Relaxed structures: Al3PAsSb

Shear strain was applied to Al3PAsSb between [010] and [001]. The strain is the decrease of the right angle between them, in hundredths of a radian. Indices refer to the conventional cell of the ordered crystal (Cm). Only the atoms relaxed in the strained cells.

Al3PAsSb (Cm), relaxed in HSE06 (our DFT code):
{"group": "Cm", "cell": {"a": 21.207, "b": 4.08, "c": 7.084, "beta": 109.42}, "sites": [["Al", "2a", 0.0001, 0, 0.9931], ["Al", "2a", 0.0066, 0.5, 0.5134], ["Al", "2a", 0.1608, 0, 0.5064], ["Al", "2a", 0.1623, 0.5, 0.9823], ["Al", "2a", 0.333, 0, 0.9792], ["Al", "2a", 0.3372, 0.5, 0.5285], ["As", "2a", 0.0398, 0, 0.3711], ["As", "2a", 0.207, 0, 0.8709], ["P", "2a", 0.0411, 0.5, 0.8751], ["P", "2a", 0.3778, 0.5, 0.8823], ["Sb", "2a", 0.2073, 0.5, 0.3739], ["Sb", "2a", 0.3769, 0, 0.3738]]}

Al3PAsSb (Cm), relaxed in LDA (VASP):
{"group": "Cm", "cell": {"a": 21.066, "b": 4.055, "c": 7.038, "beta": 109.4}, "sites": [["Al", "2a", 0.1625, 0, 0.4701], ["Al", "2a", 0.1672, 0.5, 0.0217], ["Al", "2a", 0.3377, 0, 0.0182], ["Al", "2a", 0.3394, 0.5, 0.4938], ["Al", "2a", 0.4933, 0, 0.4865], ["Al", "2a", 0.4998, 0.5, 0.0067], ["As", "2a", 0.293, 0.5, 0.1293], ["As", "2a", 0.4605, 0.5, 0.6294], ["P", "2a", 0.122, 0, 0.1163], ["P", "2a", 0.4589, 0, 0.1247], ["Sb", "2a", 0.1232, 0.5, 0.6268], ["Sb", "2a", 0.2926, 0, 0.6263]]}

Al3PAsSb (Cm), +2.25% shear strain between [010] and [001], relaxed in HSE06 (our DFT code):
12
Lattice="-4.0796 -0.046 0 0.0796 7.0839 -0.003 2.0793 3.5442 -10.0018" pbc="T T T"
P -2 3.472 -7.558
Sb 0.067 7.09 -7.541
Al 0.04 2.492 -6.662
Al -1.967 5.692 -6.747
As 0.023 2.373 -4.142
Sb -1.99 5.872 -4.148
Al -2.015 1.245 -3.246
Al 0.055 4.629 -3.219
P -2.029 1.152 -0.823
As 0.043 4.735 -0.798
Al -1.996 3.47 -0.133
Al -4.073 0.003 -0.002

Al3PAsSb (Cm), +2.25% shear strain between [010] and [001], relaxed in PBEsol (our DFT code):
12
Lattice="-4.0744 -0.0459 0 0.0795 7.0718 -0.0015 2.0766 3.5362 -9.9837" pbc="T T T"
P -1.997 3.458 -7.548
Sb 0.067 7.08 -7.525
Al -1.964 5.676 -6.737
Al 0.041 2.491 -6.648
As 0.023 2.368 -4.135
Sb -1.989 5.863 -4.142
Al -2.011 1.244 -3.24
Al 0.055 4.621 -3.208
P -2.027 1.147 -0.82
As 0.041 4.729 -0.79
Al -1.993 3.464 -0.134
Al -4.067 0.004 -0.004

Al3PAsSb (Cm), +2.25% shear strain between [010] and [001], relaxed in r2SCAN (our DFT code):
12
Lattice="-4.0823 -0.046 0 0.0796 7.0868 -0.0025 2.0807 3.5451 -10.0062" pbc="T T T"
P -2.001 3.472 -7.561
Sb 0.067 7.093 -7.544
Al 0.04 2.493 -6.662
Al -1.969 5.693 -6.75
As 0.024 2.374 -4.142
Sb -1.992 5.875 -4.15
Al -2.016 1.247 -3.249
Al 0.055 4.63 -3.219
P -2.03 1.153 -0.824
As 0.043 4.736 -0.8
Al -1.997 3.474 -0.133
Al -4.076 0.001 -0.003

Al3PAsSb (Cm), +4.5% shear strain between [010] and [001], relaxed in HSE06 (our DFT code):
12
Lattice="-4.0796 -0.0919 0 0.1592 7.0839 -0.003 2.1188 3.5672 -10.0018" pbc="T T T"
P -1.96 3.449 -7.558
Sb 0.135 7.09 -7.541
Al 0.079 2.491 -6.662
Al -1.894 5.669 -6.746
As 0.046 2.374 -4.142
Sb -1.941 5.85 -4.148
Al -1.99 1.221 -3.246
Al 0.11 4.63 -3.219
P -2.019 1.129 -0.823
As 0.085 4.736 -0.798
Al -1.952 3.447 -0.133
Al -4.066 -0.043 -0.002

Al3PAsSb (Cm), +4.5% shear strain between [010] and [001], relaxed in PBEsol (our DFT code):
12
Lattice="-4.0744 -0.0918 0 0.159 7.0718 -0.0015 2.1161 3.5591 -9.9837" pbc="T T T"
P -1.956 3.435 -7.548
Sb 0.133 7.08 -7.525
Al -1.892 5.652 -6.737
Al 0.083 2.49 -6.648
As 0.047 2.369 -4.135
Sb -1.943 5.841 -4.142
Al -1.985 1.221 -3.24
Al 0.107 4.621 -3.208
P -2.016 1.125 -0.821
As 0.083 4.73 -0.79
Al -1.949 3.441 -0.134
Al -4.059 -0.042 -0.004

Al3PAsSb (Cm), +4.5% shear strain between [010] and [001], relaxed in r2SCAN (our DFT code):
12
Lattice="-4.0823 -0.0919 0 0.1593 7.0868 -0.0025 2.1202 3.5681 -10.0062" pbc="T T T"
P -1.961 3.449 -7.561
Sb 0.135 7.093 -7.544
Al 0.08 2.492 -6.662
Al -1.895 5.67 -6.749
As 0.047 2.375 -4.143
Sb -1.943 5.853 -4.15
Al -1.991 1.224 -3.249
Al 0.109 4.631 -3.219
P -2.019 1.13 -0.824
As 0.085 4.737 -0.8
Al -1.954 3.451 -0.133
Al -4.069 -0.046 -0.003

Al3PAsSb (Cm), +6.75% shear strain between [010] and [001], relaxed in HSE06 (our DFT code):
12
Lattice="-4.0796 -0.1379 0.0001 0.2388 7.0839 -0.003 2.1584 3.5901 -10.0018" pbc="T T T"
P -1.92 3.426 -7.558
Sb 0.202 7.09 -7.541
Al 0.119 2.49 -6.662
Al -1.822 5.645 -6.746
As 0.07 2.375 -4.142
Sb -1.891 5.828 -4.148
Al -1.964 1.198 -3.246
Al 0.166 4.63 -3.219
P -2.008 1.107 -0.824
As 0.127 4.736 -0.799
Al -1.908 3.423 -0.133
Al -4.06 -0.09 -0.001

Al3PAsSb (Cm), +6.75% shear strain between [010] and [001], relaxed in PBEsol (our DFT code):
12
Lattice="-4.0744 -0.1376 0 0.2385 7.0718 -0.0015 2.1556 3.582 -9.9837" pbc="T T T"
P -1.915 3.412 -7.548
Sb 0.2 7.08 -7.525
Al -1.819 5.628 -6.737
Al 0.125 2.488 -6.647
As 0.071 2.37 -4.135
Sb -1.896 5.82 -4.143
Al -1.958 1.197 -3.24
Al 0.16 4.622 -3.208
P -2.006 1.103 -0.821
As 0.124 4.73 -0.79
Al -1.906 3.417 -0.134
Al -4.051 -0.089 -0.003

Al3PAsSb (Cm), +6.75% shear strain between [010] and [001], relaxed in r2SCAN (our DFT code):
12
Lattice="-4.0823 -0.1379 0.0001 0.2389 7.0868 -0.0025 2.1598 3.5911 -10.0063" pbc="T T T"
P -1.921 3.427 -7.561
Sb 0.202 7.093 -7.544
Al 0.119 2.49 -6.662
Al -1.823 5.646 -6.749
As 0.071 2.376 -4.143
Sb -1.894 5.831 -4.149
Al -1.965 1.2 -3.249
Al 0.164 4.631 -3.219
P -2.008 1.108 -0.825
As 0.128 4.737 -0.8
Al -1.91 3.427 -0.133
Al -4.063 -0.093 -0.002

Al3PAsSb (Cm), +6.75% shear strain between [010] and [001], relaxed in LDA (VASP):
12
Lattice="-4.0548 -0.137 0 0.2373 7.0384 -0.0012 2.1452 3.5646 -9.9358" pbc="T T T"
P -1.905 3.394 -7.512
Sb 0.198 7.046 -7.489
Al -1.81 5.599 -6.705
Al 0.125 2.477 -6.614
As 0.071 2.36 -4.114
Sb -1.889 5.793 -4.123
Al -1.947 1.193 -3.225
Al 0.158 4.599 -3.191
P -1.996 1.098 -0.818
As 0.123 4.708 -0.786
Al -1.896 3.401 -0.135
Al -4.031 -0.09 -0.003
